ReIn (P6/mmm)

This crystal was built from MnSn (P6/mmm) by replacing Sn by In, then replacing Mn by Re.

How was it computed?
Structure relaxed by r2SCAN in our DFT code. Also run on that structure: PBEsol+SOC (VASP). Relaxed separately: the hybrid HSE06 (our DFT code) and PBEsol (our DFT code).

Computing times, on virtual CPUs of a shared AMD EPYC server
Method | k-points | One run
r2SCAN (our DFT code) | 8×8×8 | 39 s on 1 CPU
PBEsol (our DFT code) | 8×8×8 | 26 s on 1 CPU
PBEsol+SOC (VASP) | 8×8×8 | not given
LAK (VASP) | 8×8×8 | not given
SCAN+rVV10 (VASP) | 8×8×8 | not given
HSE06 (our DFT code) | 7×7×7 | 34 s on 6 CPUs
HISS (our DFT code) | 7×7×7 | 45 s on 6 CPUs
One run is the wall time to compute the 6-atom cell from scratch, at fixed geometry with those k-points, plus any analysis of its bands, orbitals and charges, which differs between methods.

A machine-learned potential finds that this structure, once disturbed, distorts and gains at least 32 meV per atom. HSE06 tends to make a metal's bands too wide and its moments too large, so a GGA is often nearer to measurement. The density of states is a broadened average over interpolated bands, and can be 20% or more from the value at the Fermi level itself.

What does the calculation predict?
Formation energy (eV/atom): r2SCAN gives 0.335, HSE06 gives 0.353, PBEsol gives 0.432
Volume per atom (Å³): r2SCAN gives 20.40, HSE06 gives 20.27, PBEsol gives 20.10
Bulk modulus (GPa): HSE06 gives 172, PBEsol gives 168
Density of states at E_F (states/eV per atom): r2SCAN gives 0.35, HSE06 gives 0.29, PBEsol gives 0.39, PBEsol+SOC gives 0.43
Shear modulus (GPa): HSE06 gives 81, PBEsol gives 75
Debye temperature from elasticity (K): HSE06 gives 313, PBEsol gives 301

It has no band gap in r2SCAN, and the states at the Fermi level are mainly Re d. It has none in HSE06 or HISS either. The machine-learned potential SevenNet-0 disagrees on the shear modulus, giving 14 GPa.

What is known of its stability?
At 0 K, r2SCAN finds no imaginary vibration at the zone centre, though the machine-learned potential SevenNet-0 finds it unstable, with imaginary vibration at the zone centre (down to 63i cm⁻¹). In r2SCAN it is unstable against its elements.

Where are the atoms?
The crystal is hexagonal (P6/mmm). Its primitive cell in POSCAR format:
ReIn
1.0
2.7263 0 4.7221
2.7263 0 -4.7221
0 4.7549 0
Re In
3 3
Direct
0.5 0 0
0.5 0.5 0
0 0.5 0
0 0 0
0.3333 0.6667 0.5
0.6667 0.3333 0.5